Relaxed structures: MgFeCr3AlO8

One point defect at a time was put into MgFeCr3AlO8: Cr vacancy; H interstitial. The perfect cell has 28 atoms. Its lattice was held, and the atoms relaxed.

MgFeCr3AlO8 (R3m), spin-polarized, not the ground state, relaxed in r2SCAN:
{"group": "R3m", "cell": {"a": 5.895, "c": 14.249}, "sites": [["Al", "3a", 0, 0, 0.6253], ["Cr", "9b", 0.1671, 0.3342, 0.4574], ["Fe", "3a", 0, 0, 0.2476], ["Mg", "3a", 0, 0, 0.0001], ["O", "3a", 0, 0, 0.386], ["O", "3a", 0, 0, 0.8627], ["O", "9b", 0.0368, 0.5184, 0.3746], ["O", "9b", 0.1861, 0.3723, 0.207]]}

MgFeCr3AlO8 (R3m), spin-polarized, not the ground state, relaxed in PBEsol:
{"group": "R3m", "cell": {"a": 5.875, "c": 14.196}, "sites": [["Al", "3a", 0, 0, 0.6255], ["Cr", "9b", 0.1673, 0.3346, 0.4573], ["Fe", "3a", 0, 0, 0.2475], ["Mg", "3a", 0, 0, 0.0004], ["O", "3a", 0, 0, 0.3856], ["O", "3a", 0, 0, 0.862], ["O", "9b", 0.0371, 0.5186, 0.3751], ["O", "9b", 0.1852, 0.3703, 0.2069]]}

A neutral Cr vacancy in MgFeCr3AlO8 (R3m), 28-atom cell, spin-polarized, not the ground state, relaxed in r2SCAN:
27
Lattice="-2.9475 5.1052 0 2.9475 5.1052 0 -2.9475 1.7017 -9.4992" pbc="T T T"
O -1.63 7.748 -8.902
O -4.26 7.76 -8.891
O -2.955 10.02 -8.891
O -2.955 5.109 -8.783
Cr -1.456 4.244 -7.744
Cr -2.951 6.83 -7.736
Cr -1.495 9.351 -7.736
O -2.949 8.51 -6.713
O -2.936 3.549 -6.57
O -1.594 5.874 -6.57
O -4.299 5.885 -6.522
Fe -0.038 6.829 -5.864
Al -3 5.136 -5.244
Mg -2.92 8.493 -4.701
O -1.62 4.339 -4.157
O -2.758 6.631 -4.245
O -1.227 9.284 -4.245
O -0.07 6.848 -4.047
Cr -1.539 5.948 -2.999
Cr -0.025 8.569 -2.999
O -2.794 5.017 -2.001
O -1.366 7.595 -1.8
O -1.656 2.598 -1.692
O -0.13 5.24 -1.692
Fe -0.068 3.443 -1.248
Al 0.04 6.784 -0.653
Mg -2.936 5.099 -0.052

A neutral Cr vacancy in MgFeCr3AlO8 (R3m), 28-atom cell, spin-polarized, not the ground state, relaxed in PBEsol:
27
Lattice="-2.9376 5.0881 0 2.9376 5.0881 0 -2.9376 1.696 -9.4638" pbc="T T T"
O -4.245 7.738 -8.854
O -1.631 7.726 -8.869
O -2.949 9.984 -8.854
O -2.945 5.092 -8.742
Cr -1.453 4.231 -7.71
Cr -2.942 6.804 -7.705
Cr -1.488 9.322 -7.705
O -2.938 8.48 -6.689
O -2.929 3.554 -6.55
O -1.605 5.848 -6.55
O -4.272 5.858 -6.507
Fe -0.029 6.801 -5.834
Al -2.964 5.103 -5.268
Mg -2.906 8.462 -4.68
O -2.741 6.591 -4.208
O -1.203 9.255 -4.208
O -1.607 4.32 -4.136
O -0.075 6.827 -3.977
Cr -1.526 5.935 -2.996
Cr -0.028 8.531 -2.996
O -2.77 4.991 -1.996
O -1.37 7.575 -1.814
O -1.668 2.599 -1.709
O -0.147 5.234 -1.709
Fe -0.083 3.44 -1.248
Al 0.027 6.769 -0.645
Mg -2.929 5.083 -0.044

A neutral H interstitial in MgFeCr3AlO8 (R3m), 28-atom cell, spin-polarized, not the ground state, relaxed in r2SCAN:
29
Lattice="-2.9475 5.1052 0 2.9475 5.1052 0 -2.9475 1.7017 -9.4992" pbc="T T T"
Mg -0.017 6.811 -9.494
O -4.276 7.755 -8.909
O -1.652 7.755 -8.909
O -2.964 10.028 -8.909
O -2.964 5.109 -8.738
Cr -1.491 4.259 -7.734
Cr -2.964 6.811 -7.734
Cr -1.49 9.364 -7.734
O -2.964 8.513 -6.701
Fe -0.017 6.811 -6.65
O -2.964 3.623 -6.542
O -4.251 5.853 -6.542
O -1.677 5.853 -6.542
Al -2.964 5.109 -5.304
H -0.017 6.811 -4.89
Mg -0.017 3.408 -4.738
O -1.655 4.354 -4.132
O -2.964 6.621 -4.132
O -1.326 9.459 -4.132
O -0.017 6.811 -3.884
Cr -1.512 5.948 -2.922
Cr 1.478 5.948 -2.922
Cr -0.017 8.537 -2.922
O -2.964 5.109 -1.923
O -1.672 2.452 -1.777
O -0.017 5.319 -1.777
O -1.309 7.557 -1.777
Fe -0.017 3.408 -1.219
Al -0.017 6.811 -0.581

A neutral H interstitial in MgFeCr3AlO8 (R3m), 28-atom cell, spin-polarized, not the ground state, relaxed in PBEsol:
29
Lattice="-2.9376 5.0881 0 2.9376 5.0881 0 -2.9376 1.696 -9.4638" pbc="T T T"
Mg -0.017 6.788 -9.442
O -4.258 7.732 -8.874
O -1.651 7.732 -8.874
O -2.954 9.99 -8.874
O -2.954 5.092 -8.722
Cr -1.485 4.244 -7.711
Cr -2.954 6.789 -7.711
Cr -1.486 9.332 -7.711
O -2.954 8.484 -6.689
Fe -0.017 6.788 -6.604
O -2.954 3.606 -6.528
O -4.242 5.836 -6.528
O -1.667 5.836 -6.528
Al -2.954 5.092 -5.282
H -0.017 6.788 -4.897
Mg -0.017 3.396 -4.721
O -1.651 4.34 -4.108
O -2.954 6.598 -4.108
O -1.32 9.428 -4.108
O -0.017 6.788 -3.85
Cr -1.507 5.928 -2.912
Cr 1.473 5.928 -2.912
Cr -0.017 8.509 -2.912
O -2.954 5.092 -1.92
O -1.65 2.453 -1.766
O -0.017 5.283 -1.766
O -1.321 7.541 -1.766
Fe -0.017 3.396 -1.21
Al -0.017 6.788 -0.575
